Relaxed structures: Ba2LaTaO6

The amount of N in Ba2LaTaO6 was varied, by putting it in place of one O atom in cells of 20 and 10 atoms. In each cell the atoms and the lattice relaxed.

N substituting for O in Ba2LaTaO6 (R-3), 8.33% N, spin-polarized, relaxed in PBE (Quantum ESPRESSO):
20
Lattice="-6.1965 -0.0099 0.0654 3.0896 -5.3826 -0.0456 2.9906 -1.7667 9.9554" pbc="T T T"
La -0.004 -0.004 0.001
Ba 0.014 -3.55 1.231
O -3.377 -3.362 1.289
O -4.228 -0.649 1.286
O -1.439 -1.221 1.522
Ta -3.099 -1.776 2.517
O 1.441 -2.311 3.496
O 0.25 -5.587 3.709
Ba 3.052 -5.379 3.743
O -1.957 -2.935 3.731
La -0.009 -3.55 4.968
O 2.001 -4.226 6.144
Ba -3.107 -1.761 6.195
O -0.405 -1.619 6.304
N -1.521 -4.815 6.525
Ta 2.961 -5.389 7.474
O 1.232 -5.951 8.423
O 4.139 -6.492 8.641
O 3.113 -3.849 8.783
Ba -0.162 -3.588 8.78

N substituting for O in Ba2LaTaO6 (R-3), 16.7% N, spin-polarized, relaxed in PBE (Quantum ESPRESSO):
10
Lattice="3.0669 1.8646 4.9972 -3.1711 1.803 5.084 -0.1055 -3.5369 4.9936" pbc="T T T"
Ba 0.029 0.064 3.771
O -1.063 1.102 6.103
O -0.275 -1.62 6.409
N 1.628 0.688 6.668
Ta -0.131 0.059 7.546
O -1.883 -0.587 8.452
O -0.26 1.665 8.785
O 1.029 -0.894 8.857
La -3.218 -1.718 10.056
Ba -0.075 0.096 11.267
